Magnetic moments of La7Co4Ni12 (I-42m)

The starting structure is that of La7Ni16 (I-42m), with the Ni on one of its sites replaced by Co.

Method
VASP relaxed the atoms and the lattice in PBE, with PBE PAW potentials (Co, Ni_pv, La), a 520 eV cutoff, Gaussian smearing of 0.1 eV and 5×5×5 k-points along the computed cell's own vectors. The spins are collinear and spin–orbit coupling is left out, so no moment has an orbital part. An atom's moment is the part within a sphere round it, so the atoms' moments needn't add up to the cell's. In a test, such moments on V to Ni lay typically 0.2 to 0.4 μB from measured ordered moments. In a test, a search of spin orders like the one below ended with antiparallel spins for three in four known antiferromagnets, and with parallel ones for seven in eight ferromagnets.

Computing times, on virtual CPUs of a shared Intel Xeon server
Method | k-points | Work | Runs | Total CPU time
PBE (VASP) | 5×5×5 | 1 cell of 23 atoms, relaxed | 4 | 16 h
A total includes any relaxation, mostly from another method's geometry, and further runs for band edges, spin states, other properties or references, whose cells and meshes can differ.

The PBE formation energy is against the pure elements, each relaxed by the same method, and has no fitted corrections. In a test on known compounds, such values lay typically 0.05 eV per atom from measured enthalpies, and over 0.18 in one case of ten. It doesn't show whether the crystal is stable against other compounds.

Results
Net spin moment of the 23-atom cell: PBE gives 3.70 μB
Formation energy: PBE gives −0.253 eV/atom
Volume: PBE gives 16.82 Å³ per atom

In PBE the state given has parallel spins, and no gap or one of under 0.1 eV. Its spins started with sizes of 2.5 μB on Co and 1.5 μB on Ni. The crystal was first relaxed from a start with parallel spins, and two other patterns of signs were then tried at that geometry. The first state is the one given. The nearest other had antiparallel spins that cancel, and lay 7 meV per atom of Co above it. So small a difference leaves the true order open. The relaxation kept the symmetry of the atoms and their starting spins. Any distortions of under 0.02 Å were then averaged out.

Structure
The crystal is tetragonal (I-42m). Its 23-atom cell in JSON:
{"lattice_angstrom": [[-3.6487, 3.6487, 7.2637], [3.6487, -3.6487, 7.2637], [3.6487, 3.6487, -7.2637]], "species": ["Co", "Co", "Co", "Co", "Ni", "Ni", "Ni", "Ni", "Ni", "Ni", "Ni", "Ni", "Ni", "Ni", "Ni", "Ni", "La", "La", "La", "La", "La", "La", "La"], "fractional": [[0.4308, 0.4308, 0.2304], [0.2004, 0.2004, 0.7696], [0.5692, 0.7996, 0.0], [0.7996, 0.5692, 0.0], [0.1995, 0.6822, 0.7487], [0.4507, 0.9334, 0.2513], [0.0666, 0.3178, 0.5173], [0.9413, 0.9413, 0.28], [0.3178, 0.0666, 0.5173], [0.3388, 0.0587, 0.0], [0.6612, 0.6612, 0.72], [0.5493, 0.8005, 0.4827], [0.8005, 0.5493, 0.4827], [0.6822, 0.1995, 0.7487], [0.0587, 0.3388, 0.0], [0.9334, 0.4507, 0.2513], [0.697, 0.0954, 0.0], [0.0954, 0.697, 0.0], [0.9046, 0.9046, 0.6016], [0.25, 0.75, 0.5], [0.5, 0.5, 0.0], [0.303, 0.303, 0.3984], [0.75, 0.25, 0.5]]}

Spin moments in μB, in the same order of atoms:
PBE: 0.92 0.92 0.92 0.92 0.06 0.06 0.06 0.12 0.06 0.12 0.12 0.06 0.06 0.06 0.12 0.06 −0.05 −0.05 −0.05 −0.07 −0.07 −0.05 −0.07